Relaxed structures: Ta19MoNb4C12

A second Mo atom was put on Ta sites at different distances from the first, in Mo-doped Ta5NbC3. All runs used one cell of 36 atoms, in which the atoms and the lattice relaxed.

Ta19MoNb4C12 (P3m1), relaxed in r2SCAN:
{"group": "P3m1", "cell": {"a": 6.223, "c": 14.811}, "sites": [["C", "1c", "2/3", "1/3", 0.0004], ["C", "1c", "2/3", "1/3", 0.3343], ["C", "1c", "2/3", "1/3", 0.6649], ["C", "3d", 0.1666, 0.3332, 0.3341], ["C", "3d", 0.1666, 0.3333, 0.6647], ["C", "3d", 0.1667, 0.3334, 0.0003], ["Mo", "1a", 0, 0, 0.584], ["Nb", "1b", "1/3", "2/3", 0.7498], ["Nb", "3d", 0.3324, 0.1662, 0.7496], ["Ta", "1a", 0, 0, 0.2498], ["Ta", "1a", 0, 0, 0.9157], ["Ta", "1b", "1/3", "2/3", 0.0849], ["Ta", "1b", "1/3", "2/3", 0.4174], ["Ta", "3d", 0.0002, 0.5001, 0.9158], ["Ta", "3d", 0.0006, 0.5003, 0.5818], ["Ta", "3d", 0.3328, 0.1664, 0.4189], ["Ta", "3d", 0.3333, 0.1666, 0.0849], ["Ta", "3d", 0.5002, 0.0004, 0.2496]]}

Ta19MoNb4C12 (P3m1), relaxed in PBEsol:
{"group": "P3m1", "cell": {"a": 6.19, "c": 14.738}, "sites": [["C", "1c", "2/3", "1/3", 0.0002], ["C", "1c", "2/3", "1/3", 0.3344], ["C", "1c", "2/3", "1/3", 0.6653], ["C", "3d", 0.1664, 0.3328, 0.6649], ["C", "3d", 0.1666, 0.3331, 0.3341], ["C", "3d", 0.1667, 0.3334, 0.0001], ["Mo", "1a", 0, 0, 0.5848], ["Nb", "1b", "1/3", "2/3", 0.7494], ["Nb", "3d", 0.3326, 0.1663, 0.7493], ["Ta", "1a", 0, 0, 0.2499], ["Ta", "1a", 0, 0, 0.9156], ["Ta", "1b", "1/3", "2/3", 0.0846], ["Ta", "1b", "1/3", "2/3", 0.4174], ["Ta", "3d", 0.0002, 0.5001, 0.9157], ["Ta", "3d", 0.0005, 0.5002, 0.582], ["Ta", "3d", 0.3327, 0.1663, 0.4189], ["Ta", "3d", 0.3333, 0.1666, 0.0846], ["Ta", "3d", 0.5002, 0.0004, 0.2498]]}

Ta19MoNb4C12 (P3m1), relaxed in r2SCAN+D3(BJ)-ATM:
{"group": "P3m1", "cell": {"a": 6.21, "c": 14.779}, "sites": [["C", "1c", "2/3", "1/3", 0.0003], ["C", "1c", "2/3", "1/3", 0.3343], ["C", "1c", "2/3", "1/3", 0.6649], ["C", "3d", 0.1666, 0.3332, 0.3341], ["C", "3d", 0.1666, 0.3333, 0.6647], ["C", "3d", 0.1667, 0.3334, 0.0003], ["Mo", "1a", 0, 0, 0.5839], ["Nb", "1b", "1/3", "2/3", 0.7499], ["Nb", "3d", 0.3325, 0.1662, 0.7497], ["Ta", "1a", 0, 0, 0.2496], ["Ta", "1a", 0, 0, 0.9156], ["Ta", "1b", "1/3", "2/3", 0.085], ["Ta", "1b", "1/3", "2/3", 0.4175], ["Ta", "3d", 0.0001, 0.5001, 0.9157], ["Ta", "3d", 0.0006, 0.5003, 0.5817], ["Ta", "3d", 0.3327, 0.1664, 0.4191], ["Ta", "3d", 0.3333, 0.1666, 0.0849], ["Ta", "3d", 0.5002, 0.0004, 0.2495]]}

Ta9MoNb2C6 (Cm), close pair, relaxed in r2SCAN:
{"group": "Cm", "cell": {"a": 10.772, "b": 6.219, "c": 14.767, "beta": 90.08}, "sites": [["C", "2a", 0, 0.5, 0.9995], ["C", "2a", 0.0005, 0.5, 0.3364], ["C", "2a", 0.0007, 0, 0.336], ["C", "2a", 0.4993, 0.5, 0.6648], ["C", "2a", 0.4993, 0, 0.6652], ["C", "2a", 0.5, 0.5, 0.9993], ["C", "4b", 0.2497, 0.2502, 0.6653], ["C", "4b", 0.25, 0.25, 0.9994], ["C", "4b", 0.2504, 0.2499, 0.336], ["Mo", "2a", 0.1654, 0, 0.5835], ["Mo", "2a", 0.3346, 0, 0.4167], ["Nb", "2a", 0.1666, 0.5, 0.2508], ["Nb", "2a", 0.1675, 0, 0.2512], ["Nb", "4b", 0.417, 0.2492, 0.251], ["Ta", "2a", 0.1665, 0, 0.9145], ["Ta", "2a", 0.1665, 0.5, 0.5823], ["Ta", "2a", 0.1666, 0.5, 0.9145], ["Ta", "2a", 0.3325, 0, 0.7491], ["Ta", "2a", 0.3334, 0.5, 0.7496], ["Ta", "2a", 0.3334, 0.5, 0.0842], ["Ta", "2a", 0.3335, 0, 0.0842], ["Ta", "2a", 0.3336, 0.5, 0.4182], ["Ta", "4b", 0.0831, 0.2491, 0.7493], ["Ta", "4b", 0.0836, 0.25, 0.0841], ["Ta", "4b", 0.0847, 0.2493, 0.4199], ["Ta", "4b", 0.4152, 0.2493, 0.5805], ["Ta", "4b", 0.4164, 0.25, 0.9146]]}

Ta9MoNb2C6 (Cm), close pair, relaxed in PBEsol:
{"group": "Cm", "cell": {"a": 10.715, "b": 6.186, "c": 14.698, "beta": 90.07}, "sites": [["C", "2a", 0, 0.5, 0.9996], ["C", "2a", 0.0002, 0.5, 0.3362], ["C", "2a", 0.0006, 0, 0.3356], ["C", "2a", 0.4994, 0, 0.6652], ["C", "2a", 0.4996, 0.5, 0.6646], ["C", "2a", 0.5, 0.5, 0.9995], ["C", "4b", 0.2496, 0.2498, 0.665], ["C", "4b", 0.25, 0.25, 0.9996], ["C", "4b", 0.2505, 0.2495, 0.3358], ["Mo", "2a", 0.1657, 0, 0.584], ["Mo", "2a", 0.3343, 0, 0.416], ["Nb", "2a", 0.1666, 0.5, 0.2513], ["Nb", "2a", 0.1674, 0, 0.2514], ["Nb", "4b", 0.4169, 0.2492, 0.2513], ["Ta", "2a", 0.1665, 0, 0.9147], ["Ta", "2a", 0.1665, 0.5, 0.5822], ["Ta", "2a", 0.1666, 0.5, 0.9148], ["Ta", "2a", 0.3326, 0, 0.749], ["Ta", "2a", 0.3334, 0.5, 0.0843], ["Ta", "2a", 0.3334, 0.5, 0.7492], ["Ta", "2a", 0.3335, 0, 0.0843], ["Ta", "2a", 0.3335, 0.5, 0.418], ["Ta", "4b", 0.0831, 0.2492, 0.7491], ["Ta", "4b", 0.0836, 0.2501, 0.0842], ["Ta", "4b", 0.0845, 0.2492, 0.4197], ["Ta", "4b", 0.4154, 0.2492, 0.5805], ["Ta", "4b", 0.4165, 0.25, 0.9149]]}

Ta9MoNb2C6 (Cm), close pair, relaxed in r2SCAN+D3(BJ)-ATM:
{"group": "Cm", "cell": {"a": 10.749, "b": 6.206, "c": 14.737, "beta": 90.1}, "sites": [["C", "2a", 0, 0.5, 0.0007], ["C", "2a", 0.0007, 0, 0.3348], ["C", "2a", 0.0007, 0.5, 0.3352], ["C", "2a", 0.4993, 0, 0.664], ["C", "2a", 0.4995, 0.5, 0.6636], ["C", "2a", 0.5, 0.5, 0.0005], ["C", "4b", 0.2496, 0.2499, 0.6641], ["C", "4b", 0.25, 0.25, 0.0006], ["C", "4b", 0.2503, 0.2502, 0.3347], ["Mo", "2a", 0.1654, 0, 0.5832], ["Mo", "2a", 0.3346, 0, 0.4167], ["Nb", "2a", 0.3326, 0, 0.7489], ["Nb", "2a", 0.3335, 0.5, 0.7493], ["Nb", "4b", 0.0831, 0.2492, 0.7491], ["Ta", "2a", 0.1664, 0.5, 0.5817], ["Ta", "2a", 0.1664, 0, 0.9157], ["Ta", "2a", 0.1665, 0.5, 0.9156], ["Ta", "2a", 0.1665, 0.5, 0.2503], ["Ta", "2a", 0.1674, 0, 0.2508], ["Ta", "2a", 0.3335, 0.5, 0.0856], ["Ta", "2a", 0.3335, 0, 0.0856], ["Ta", "2a", 0.3335, 0.5, 0.4178], ["Ta", "4b", 0.0836, 0.25, 0.0855], ["Ta", "4b", 0.0848, 0.2493, 0.4196], ["Ta", "4b", 0.4153, 0.2492, 0.58], ["Ta", "4b", 0.4164, 0.25, 0.9157], ["Ta", "4b", 0.4169, 0.2492, 0.2506]]}

Ta9MoNb2C6 (P3m1), middle pair, relaxed in r2SCAN:
{"group": "P3m1", "cell": {"a": 6.221, "c": 14.755}, "sites": [["C", "1a", 0, 0, 0.0006], ["C", "1a", 0, 0, 0.3351], ["C", "1a", 0, 0, 0.6637], ["C", "3d", 0.0009, 0.5004, 0.3351], ["C", "3d", 0.5, 0, 0.0006], ["C", "3d", 0.5003, 0.0006, 0.6637], ["Mo", "1b", "1/3", "2/3", 0.584], ["Mo", "1c", "2/3", "1/3", 0.4157], ["Nb", "1c", "2/3", "1/3", 0.749], ["Nb", "3d", 0.167, 0.334, 0.7488], ["Ta", "1b", "1/3", "2/3", 0.2506], ["Ta", "1b", "1/3", "2/3", 0.9157], ["Ta", "1c", "2/3", "1/3", 0.0856], ["Ta", "3d", 0.1667, 0.3335, 0.0855], ["Ta", "3d", 0.1675, 0.335, 0.4194], ["Ta", "3d", 0.3335, 0.1668, 0.9158], ["Ta", "3d", 0.334, 0.167, 0.251], ["Ta", "3d", 0.3348, 0.1674, 0.5802]]}

Ta9MoNb2C6 (P3m1), middle pair, relaxed in PBEsol:
{"group": "P3m1", "cell": {"a": 6.187, "c": 14.686}, "sites": [["C", "1a", 0, 0, 0.0004], ["C", "1a", 0, 0, 0.3351], ["C", "1a", 0, 0, 0.6641], ["C", "3d", 0.0003, 0.5001, 0.3353], ["C", "3d", 0.5, 0, 0.0004], ["C", "3d", 0.5, 0, 0.6639], ["Mo", "1b", "1/3", "2/3", 0.5847], ["Mo", "1c", "2/3", "1/3", 0.4153], ["Nb", "1c", "2/3", "1/3", 0.7485], ["Nb", "3d", 0.167, 0.3339, 0.7486], ["Ta", "1b", "1/3", "2/3", 0.2509], ["Ta", "1b", "1/3", "2/3", 0.9156], ["Ta", "1c", "2/3", "1/3", 0.0854], ["Ta", "3d", 0.1667, 0.3335, 0.0852], ["Ta", "3d", 0.1675, 0.3349, 0.4194], ["Ta", "3d", 0.3335, 0.1668, 0.9157], ["Ta", "3d", 0.3339, 0.1669, 0.2511], ["Ta", "3d", 0.3347, 0.1673, 0.5805]]}

Ta9MoNb2C6 (P3m1), middle pair, relaxed in r2SCAN+D3(BJ)-ATM:
{"group": "P3m1", "cell": {"a": 6.208, "c": 14.724}, "sites": [["C", "1a", 0, 0, 0.0006], ["C", "1a", 0, 0, 0.3351], ["C", "1a", 0, 0, 0.6637], ["C", "3d", 0.0008, 0.5004, 0.3351], ["C", "3d", 0.5, 0, 0.0006], ["C", "3d", 0.5003, 0.0006, 0.6637], ["Mo", "1b", "1/3", "2/3", 0.5839], ["Mo", "1c", "2/3", "1/3", 0.4158], ["Nb", "1c", "2/3", "1/3", 0.7491], ["Nb", "3d", 0.167, 0.334, 0.7489], ["Ta", "1b", "1/3", "2/3", 0.2505], ["Ta", "1b", "1/3", "2/3", 0.9156], ["Ta", "1c", "2/3", "1/3", 0.0857], ["Ta", "3d", 0.1667, 0.3335, 0.0855], ["Ta", "3d", 0.1675, 0.335, 0.4195], ["Ta", "3d", 0.3335, 0.1668, 0.9156], ["Ta", "3d", 0.334, 0.167, 0.2508], ["Ta", "3d", 0.3348, 0.1674, 0.5802]]}

Ta9MoNb2C6 (P3m1), far pair, relaxed in r2SCAN:
{"group": "P3m1", "cell": {"a": 6.218, "c": 14.773}, "sites": [["C", "1c", "2/3", "1/3", 0.3341], ["C", "1c", "2/3", "1/3", 0.6658], ["C", "1c", "2/3", "1/3", 0.9997], ["C", "3d", 0.1665, 0.3331, 0.6654], ["C", "3d", 0.1666, 0.3332, 0.3338], ["C", "3d", 0.1668, 0.3336, 0.9996], ["Mo", "1a", 0, 0, 0.5849], ["Mo", "1a", 0, 0, 0.9184], ["Nb", "1b", "1/3", "2/3", 0.7495], ["Nb", "3d", 0.3318, 0.1659, 0.7508], ["Ta", "1a", 0, 0, 0.249], ["Ta", "1b", "1/3", "2/3", 0.0841], ["Ta", "1b", "1/3", "2/3", 0.4174], ["Ta", "3d", 0.0001, 0.5, 0.5823], ["Ta", "3d", 0.001, 0.5005, 0.9154], ["Ta", "3d", 0.3325, 0.1662, 0.0838], ["Ta", "3d", 0.3326, 0.1663, 0.4188], ["Ta", "3d", 0.5002, 0.0004, 0.2491]]}

Ta9MoNb2C6 (P3m1), far pair, relaxed in PBEsol:
{"group": "P3m1", "cell": {"a": 6.185, "c": 14.701}, "sites": [["C", "1c", "2/3", "1/3", 0.3341], ["C", "1c", "2/3", "1/3", 0.6662], ["C", "1c", "2/3", "1/3", 0.9996], ["C", "3d", 0.1663, 0.3326, 0.6656], ["C", "3d", 0.1666, 0.3331, 0.9992], ["C", "3d", 0.1666, 0.3331, 0.3338], ["Mo", "1a", 0, 0, 0.5857], ["Mo", "1a", 0, 0, 0.9189], ["Nb", "1b", "1/3", "2/3", 0.7492], ["Nb", "3d", 0.3318, 0.1659, 0.7506], ["Ta", "1a", 0, 0, 0.2492], ["Ta", "1b", "1/3", "2/3", 0.0836], ["Ta", "1b", "1/3", "2/3", 0.4175], ["Ta", "3d", 0.0009, 0.5004, 0.9152], ["Ta", "3d", 0.3326, 0.1663, 0.4188], ["Ta", "3d", 0.3326, 0.1663, 0.0835], ["Ta", "3d", 0.5, 0, 0.5825], ["Ta", "3d", 0.5002, 0.0004, 0.2493]]}

Ta9MoNb2C6 (P3m1), far pair, relaxed in r2SCAN+D3(BJ)-ATM:
{"group": "P3m1", "cell": {"a": 6.205, "c": 14.741}, "sites": [["C", "1c", "2/3", "1/3", 0.3341], ["C", "1c", "2/3", "1/3", 0.6658], ["C", "1c", "2/3", "1/3", 0.9997], ["C", "3d", 0.1665, 0.3331, 0.6654], ["C", "3d", 0.1666, 0.3332, 0.3338], ["C", "3d", 0.1668, 0.3336, 0.9995], ["Mo", "1a", 0, 0, 0.5848], ["Mo", "1a", 0, 0, 0.9183], ["Nb", "1b", "1/3", "2/3", 0.7497], ["Nb", "3d", 0.3318, 0.1659, 0.751], ["Ta", "1a", 0, 0, 0.2489], ["Ta", "1b", "1/3", "2/3", 0.0842], ["Ta", "1b", "1/3", "2/3", 0.4175], ["Ta", "3d", 0.0001, 0.5, 0.5822], ["Ta", "3d", 0.001, 0.5005, 0.9152], ["Ta", "3d", 0.3325, 0.1662, 0.0838], ["Ta", "3d", 0.3326, 0.1663, 0.419], ["Ta", "3d", 0.5002, 0.0004, 0.249]]}

Ta5NbC3 (P3m1), relaxed in PBEsol:
{"group": "P3m1", "cell": {"a": 3.098, "c": 14.782}, "sites": [["C", "1a", 0, 0, 0.3343], ["C", "1a", 0, 0, 0.6666], ["C", "1a", 0, 0, 0.9996], ["Nb", "1b", "1/3", "2/3", 0.2496], ["Ta", "1b", "1/3", "2/3", 0.5825], ["Ta", "1b", "1/3", "2/3", 0.9154], ["Ta", "1c", "2/3", "1/3", 0.0837], ["Ta", "1c", "2/3", "1/3", 0.4177], ["Ta", "1c", "2/3", "1/3", 0.7507]]}

Ta5NbC3 (P3m1), relaxed in r2SCAN+D3(BJ)-ATM:
{"group": "P3m1", "cell": {"a": 3.107, "c": 14.821}, "sites": [["C", "1b", "1/3", "2/3", 0.3346], ["C", "1b", "1/3", "2/3", 0.6666], ["C", "1b", "1/3", "2/3", 0.9994], ["Nb", "1c", "2/3", "1/3", 0.2493], ["Ta", "1a", 0, 0, 0.0838], ["Ta", "1a", 0, 0, 0.4181], ["Ta", "1a", 0, 0, 0.751], ["Ta", "1c", "2/3", "1/3", 0.5823], ["Ta", "1c", "2/3", "1/3", 0.915]]}
